Cubic ZrRuNiZn from first principles

ZrRuNiZn was modelled from ZrRuNiIn (F-43m) by replacing In by Zn.

r2SCAN: meta-GGA DFT (our DFT code), gave the structure
HSE06: hybrid DFT (our DFT code), relaxed for itself

Computing times, on virtual CPUs of a shared AMD EPYC server
Method | k-points | One run
r2SCAN (our DFT code) | 10×10×10 | 32 s on 1 CPU
HSE06 (our DFT code) | 8×8×8 | 58 s on 2 CPUs
One run is the wall time to compute the 4-atom cell from scratch, at fixed geometry with those k-points, plus any analysis of its bands, orbitals and charges, which differs between methods.

The properties listed below are for a state with no moment on Ni. The plasma energy is the unscreened one, from the bands' slopes on the Fermi surface, which was sampled on a fine grid of its own, and not on the k-mesh. It is not the plasmon's energy, which is shifted by transitions between bands. Among metals that have been measured, Drude fits to optical data mostly come within 10% of such values for simple and noble metals. They are up to about 40% lower for transition metals and their compounds, and lower still for strongly correlated ones. The resistivity is only the part that phonons cause in a perfect, ordered crystal, by the Boltzmann equation with harmonic phonons and no thermal expansion. ABINIT's is scaled to our DFT code's PBEsol plasma energy. In tests, half of 74 compounds measured 1.1 to 2 times r2SCAN's value, or 1.2 to 2.1 times PBEsol's, in part from their defects. A quarter measured more, carbides often several times as much, and a few about a third less than was computed. HSE06 tends to make a metal's bands too wide and its moments too large, so a GGA is often nearer to measurement.

Formation energy (eV/atom): r2SCAN gives −0.392, HSE06 gives −0.464
Volume per atom (Å³): r2SCAN gives 14.64, HSE06 gives 14.63
Resistivity from phonons at 300 K (mean over directions), in μΩ cm: r2SCAN gives 20.0
Drude plasma energy (mean over directions), in eV: r2SCAN gives 2.47

It has no band gap in r2SCAN, and the states at the Fermi level are mainly Zr d, Ni d and Ru d. It has none in HSE06 either. In ABINIT, PBEsol gives a resistivity from phonons at 300 K (mean over directions) of 24.7 μΩ cm (while in our DFT code it gives 22.0 μΩ cm).

At 0 K, r2SCAN finds no imaginary vibration in a supercell of 256 atoms.

The crystal is cubic (F-43m). Its primitive cell in extended XYZ format, in Å:
4
Lattice="0 3.0819 3.0819 3.0819 0 3.0819 3.0819 3.0819 0" pbc="T T T"
Ni 4.623 4.623 4.623
Zr 0 0 0
Ru 1.541 1.541 1.541
Zn 3.082 3.082 3.082